Relaxed structures: Hf2CrSi2

One point defect at a time was put into Hf2CrSi2: Hf vacancy; O interstitial. The perfect cell has 30 atoms. Its lattice was held, and the atoms relaxed.

A neutral Hf vacancy in Hf2CrSi2 (P4/mbm), 30-atom cell, spin-polarized, relaxed in PBEsol:
{"group": "Amm2", "cell": {"a": 11.405, "b": 9.074, "c": 9.074}, "sites": [["Cr", "4e", 0.5, 0.2492, 0.7501], ["Cr", "8f", 0.1692, 0.2451, 0.2535], ["Hf", "2a", 0, 0, 0.3282], ["Hf", "4c", 0.3293, 0, 0.3276], ["Hf", "4c", 0.3368, 0, 0.6754], ["Hf", "4d", 0, 0.1741, 0.9961], ["Hf", "8f", 0.3305, 0.1736, 0.9971], ["Si", "2b", 0.5, 0, 0.134], ["Si", "2b", 0.5, 0, 0.8716], ["Si", "4c", 0.1533, 0, 0.8478], ["Si", "4c", 0.1653, 0, 0.1265], ["Si", "4e", 0.5, 0.1328, 0.499], ["Si", "8f", 0.1634, 0.1292, 0.5113]]}

A neutral O interstitial in Hf2CrSi2 (P4/mbm), 30-atom cell, spin-polarized, relaxed in PBEsol:
{"group": "P4/m", "cell": {"a": 6.416, "c": 11.405}, "sites": [["Cr", "1b", 0, 0, 0.5], ["Cr", "1d", 0.5, 0.5, 0.5], ["Cr", "2g", 0, 0, 0.1734], ["Cr", "2h", 0.5, 0.5, 0.159], ["Hf", "4j", 0.1703, 0.6779, 0], ["Hf", "8l", 0.1727, 0.6738, 0.3347], ["O", "1a", 0, 0, 0], ["Si", "4k", 0.1329, 0.3686, 0.5], ["Si", "8l", 0.1379, 0.3746, 0.169]]}
